Computed properties of Cd3MgZn2Te6 (P31m)

This crystal was modelled from CdZnTe2 (P3m1; itself made from CdTe by substitution) by replacing 33.3% of the Zn by Mg in an ordered pattern.

Method
PBEsol: plane-wave DFT (our DFT code), gave the structure
HSE06@PBE: hybrid DFT (GPAW), at the PBEsol geometry
SevenNet-l3i5: machine-learned potential, relaxed for itself

Computing times, on virtual CPUs of a shared Intel Xeon (Granite Rapids) server
Method | k-points | One run
PBEsol (our DFT code) | 4×4×4 | 3.1 min on 1 CPU
r2SCAN+rVV10 (VASP) | 4×4×4 | not given
HSE06@PBE (GPAW) | 2×2×2 | not given
SevenNet-l3i5 | n/a | under 1 s on 1 CPU
One run is the wall time to compute the 12-atom cell from scratch, at fixed geometry with those k-points, plus any analysis of its bands, orbitals and charges, which differs between methods.

Spin-orbit coupling is left out of the properties listed below, though the crystal holds Te.

Structure
The crystal is trigonal (P31m). Its primitive cell in fractional coordinates:
a, b, c = 7.35, 7.753, 7.753 Å; α, β, γ = 120°, 90°, 90°
Mg 0.4965 0 0.6667
Zn 0.4982 0.3333 0.3333
Zn 0.4982 0.6667 0
Cd 0.004 0.3382 0.0049
Cd 0.004 0.6617 0.6667
Cd 0.004 0 0.3284
Te 0.3853 0.3491 0.0157
Te 0.3853 0.6509 0.6667
Te 0.3853 0 0.3176
Te 0.8757 0 0.6667
Te 0.8569 0.3333 0.3333
Te 0.8569 0.6667 0

Mg has 4 Te at 2.79 to 2.83 Å; Zn has 4 Te at 2.64 to 2.66 Å; Cd has 4 Te at 2.78 to 2.80 Å.

Stability
At 0 K, PBEsol finds no imaginary vibration at the zone centre.

Properties
Property | Method and value
Band gap (eV) | PBEsol gives 1.06, HSE06@PBE gives 1.92
Formation energy (eV/atom) | PBEsol gives −0.447, SevenNet-l3i5 gives −0.527
Volume per atom (Å³) | PBEsol gives 31.89, SevenNet-l3i5 gives 33.86
Bulk modulus (GPa) | PBEsol gives 42, SevenNet-l3i5 gives 37
Harmonic-mean electron mass (m_e) | PBEsol gives 0.090
Harmonic-mean hole mass (m_e) | PBEsol gives 0.23

In PBEsol the gap is direct in this ordered cell; the valence edge is mainly Te p; the conduction edge is mainly Cd s, Te s and Zn s.